Sb2As2Se3Te3 (Pm)

The starting structure is that of Sb2Se3 (Pnma), with half of the Se replaced by Te and half of the Sb replaced by As in one ordered arrangement.

How was it computed?
The geometry is from PBE+D3(BJ) (VASP, 370 eV cutoff) under symmetry constraints. Single-point runs followed with the hybrid HSE06@PBE (GPAW). Values from the machine-learned potential PET-OMAD-S+D3(BJ) follow a separate relaxation.

Computing times, on virtual CPUs of a shared server
Method | k-points | One run
PBE+D3(BJ) (VASP) | 2×6×2 | not given
HSE06@PBE (GPAW) | 1×3×1 | 90 s on 4 CPUs
PET-OMAD-S+D3(BJ) | n/a | under 1 s on 1 CPU
One run is the wall time to compute the 20-atom cell from scratch, at fixed geometry with those k-points, plus any analysis of its bands, orbitals and charges, which differs between methods.

A machine-learned potential finds that this structure, once disturbed, distorts and gains at least 10 meV per atom. Spin-orbit coupling is left out of the properties listed below, though the crystal holds Te.

Where are the atoms?
The crystal is monoclinic (Pm). Its primitive cell in POSCAR format:
Sb2As2Se3Te3
1.0
11.4174 0 0.0001
0 3.9874 0
-0.1707 0 12.1108
As Se Sb Te
4 6 4 6
Direct
0.0623 0 0.1362
0.5308 0.5 0.3718
0.4405 0 0.6403
0.165 0.5 0.5242
0.1456 0 0.9516
0.358 0 0.4542
0.6666 0 0.305
0.0599 0 0.6144
0.5494 0.5 0.8626
0.4613 0 0.123
0.9741 0.5 0.8499
0.3436 0.5 0.0161
0.6665 0 0.9726
0.8226 0 0.4787
0.8724 0.5 0.0641
0.6242 0.5 0.5715
0.2122 0.5 0.2219
0.805 0 0.7685
0.2899 0.5 0.7171
0.9499 0.5 0.3563

What does the calculation predict?
Method | Band gap (eV) | Formation energy (eV/atom) | Volume per atom (Å³)
PBE+D3(BJ) | 0.15 | −0.079 | 27.57
HSE06@PBE | 0.41 | n/a | n/a
PET-OMAD-S+D3(BJ) | n/a | −0.072 | 25.59

What is known of its stability?
At 0 K, PET-OMAD-S+D3(BJ) finds it unstable, with imaginary vibration in a supercell of 80 atoms (down to 33i cm⁻¹).